Relaxed structures: Ba2SrZr2SnO9

Hydrostatic pressure was applied to Ba2SrZr2SnO9. The atoms and the lattice relaxed at each pressure.

Ba2SrZr2SnO9 (P3m1), at 4 GPa, relaxed in PBE (VASP):
{"group": "P3m1", "cell": {"a": 5.886, "c": 7.199}, "sites": [["Ba", "1b", "1/3", "2/3", 0.669], ["Ba", "1c", "2/3", "1/3", 0.3313], ["O", "3d", 0.0019, 0.5009, 0.0008], ["O", "3d", 0.1659, 0.3317, 0.3287], ["O", "3d", 0.3309, 0.1655, 0.6693], ["Sn", "1b", "1/3", "2/3", 0.1662], ["Sr", "1a", 0, 0, 0.0022], ["Zr", "1a", 0, 0, 0.4986], ["Zr", "1c", "2/3", "1/3", 0.8361]]}

Ba2SrZr2SnO9 (P3m1), at 8 GPa, relaxed in PBE (VASP):
{"group": "P3m1", "cell": {"a": 5.841, "c": 7.143}, "sites": [["Ba", "1b", "1/3", "2/3", 0.6687], ["Ba", "1c", "2/3", "1/3", 0.3316], ["O", "3d", 0.0021, 0.501, 0.0009], ["O", "3d", 0.166, 0.3319, 0.3286], ["O", "3d", 0.3306, 0.1653, 0.6697], ["Sn", "1b", "1/3", "2/3", 0.1662], ["Sr", "1a", 0, 0, 0.001], ["Zr", "1a", 0, 0, 0.4982], ["Zr", "1c", "2/3", "1/3", 0.8364]]}

Ba2SrZr2SnO9 (P3m1), at 12 GPa, relaxed in PBE (VASP):
{"group": "P3m1", "cell": {"a": 5.801, "c": 7.092}, "sites": [["Ba", "1b", "1/3", "2/3", 0.6685], ["Ba", "1c", "2/3", "1/3", 0.3319], ["O", "3d", 0.0022, 0.5011, 0.0011], ["O", "3d", 0.166, 0.332, 0.3285], ["O", "3d", 0.3304, 0.1652, 0.67], ["Sn", "1b", "1/3", "2/3", 0.1662], ["Sr", "1a", 0, 0, 0.0002], ["Zr", "1a", 0, 0, 0.4979], ["Zr", "1c", "2/3", "1/3", 0.8367]]}

Ba2SrZr2SnO9 (P3m1), at 16 GPa, relaxed in PBE (VASP):
{"group": "P3m1", "cell": {"a": 5.764, "c": 7.046}, "sites": [["Ba", "1b", "1/3", "2/3", 0.6684], ["Ba", "1c", "2/3", "1/3", 0.3322], ["O", "3d", 0.0024, 0.5012, 0.0012], ["O", "3d", 0.166, 0.3321, 0.3283], ["O", "3d", 0.3302, 0.1651, 0.6702], ["Sn", "1b", "1/3", "2/3", 0.1662], ["Sr", "1a", 0, 0, 0.9997], ["Zr", "1a", 0, 0, 0.4977], ["Zr", "1c", "2/3", "1/3", 0.8369]]}
